NbTa5W3 (Imm2)

NbTa5W3 was built from NbW8 (I4/mmm) by replacing 62.5% of the W by Ta in an ordered pattern.

Method
We optimised the atoms and lattice with plane-wave r2SCAN in VASP, keeping the symmetry. For comparison we relaxed it with PBEsol (GPAW) and the machine-learned potential MACE-MPA-0.

Computing times, on virtual CPUs of a shared AMD EPYC server
Method | k-points | One run
r2SCAN (VASP) | 11×11×11 | not given
r2SCAN (GPAW) | 11×11×11 | 38 min on 8 CPUs
PBEsol (GPAW) | 11×11×11 | 10 min on 8 CPUs
SCAN+rVV10 (VASP) | 11×11×11 | not given
TPSS (VASP) | 11×11×11 | not given
MACE-MPA-0 | n/a | under 1 s on 1 CPU
One run is the wall time to compute the 9-atom cell from scratch, at fixed geometry with those k-points, plus any analysis of its bands, orbitals and charges, which differs between methods.

The density of states is a broadened average over interpolated bands, and can be 20% or more from the value at the Fermi level itself.

Structure
data_NbTa5W3
_symmetry_space_group_name_H-M 'Imm2'
_symmetry_Int_Tables_number 44
_cell_length_a 3.244
_cell_length_b 9.747
_cell_length_c 9.839
_cell_angle_alpha 90
_cell_angle_beta 90
_cell_angle_gamma 90
loop_
_atom_site_label
_atom_site_fract_x
_atom_site_fract_y
_atom_site_fract_z
Nb1 0 0 0.0057
W1 0 0.3335 0.6666
Ta1 0 0.3334 0.3273
Ta2 0 0.3338 0.0063
W2 0 0 0.6663
Ta3 0 0 0.3277

Properties
Formation energy (eV/atom): r2SCAN gives −0.066, PBEsol gives −0.066, MACE-MPA-0 gives −0.077
Volume per atom (Å³): r2SCAN gives 17.28, PBEsol gives 16.90, MACE-MPA-0 gives 17.46
Bulk modulus (GPa): MACE-MPA-0 gives 252
Density of states within 0.4 eV of E_F (states/eV per atom): r2SCAN gives 0.92, PBEsol gives 0.94

It has no band gap in r2SCAN, and the states at the Fermi level are mainly Ta d and W d.

Stability
At 0 K, MACE-MPA-0 finds no imaginary vibration in a supercell of 36 atoms. Its r2SCAN energy of mixing from NbW8 and NbTa8 in the I4/mmm structure is −56 meV/atom.